Computed properties of Ru2Al7 (P-31m)

Ru2Al7 was modelled from Ag2Al7 (P-31m) by replacing Ag by Ru.

Our DFT code relaxed the cell in r2SCAN, with our DFT code's soft PAW datasets, plane waves to 500 eV, Gaussian smearing of 0.1 eV. A copy was also relaxed with PBEsol (our DFT code).

Computing times, on virtual CPUs of a shared Intel Xeon server
Method | k-points | One run
r2SCAN (our DFT code) | 7×7×5 | 20 s on 1 CPU
PBEsol (our DFT code) | 7×7×5 | 13 s on 1 CPU
MS2 (GPAW) | 7×7×5 | not given
MS-B86bl (VASP) | 7×7×5 | not given
HSE06 (our DFT code) | 7×7×5 | 1.8 min on 4 CPUs
HISS (our DFT code) | 7×7×5 | 1.8 min on 4 CPUs
One run is the wall time to compute the 9-atom cell from scratch, at fixed geometry with those k-points, plus any analysis of its bands, orbitals and charges, which differs between methods.

The resistivity is only the part that phonons cause in a perfect, ordered crystal, by the Boltzmann equation with harmonic phonons and no thermal expansion. In tests, half of 74 compounds measured 1.1 to 2 times r2SCAN's value, or 1.2 to 2.1 times PBEsol's, in part from their defects. A quarter measured more, carbides often several times as much, and a few about a third less than was computed. The mean over directions is the inverse of the mean conductivity, and is near a polycrystal's value.

data_Ru2Al7
_symmetry_space_group_name_H-M 'P-31m'
_symmetry_Int_Tables_number 162
_cell_length_a 4.855
_cell_length_b 4.855
_cell_length_c 6.496
_cell_angle_alpha 90
_cell_angle_beta 90
_cell_angle_gamma 120
loop_
_atom_site_label
_atom_site_fract_x
_atom_site_fract_y
_atom_site_fract_z
Al1 0 0 0
Al2 0 0.3416 0.321
Ru1 0.3333 0.6667 0

Property | r2SCAN | PBEsol
Formation energy (eV/atom) | −0.268 | −0.232
Volume per atom (Å³) | 14.73 | 14.74
Resistivity from phonons at 300 K (mean over directions), in μΩ cm | 22.00 | 25.59
Bulk modulus (GPa) | n/a | 129

It has no band gap in r2SCAN. It has none in HSE06 or HISS either. With denser meshes of phonons and over the Fermi surface, r2SCAN gives a resistivity from phonons at 300 K (mean over directions) of 23.88 μΩ cm.

At 0 K, r2SCAN finds no imaginary vibration in a supercell of 72 atoms.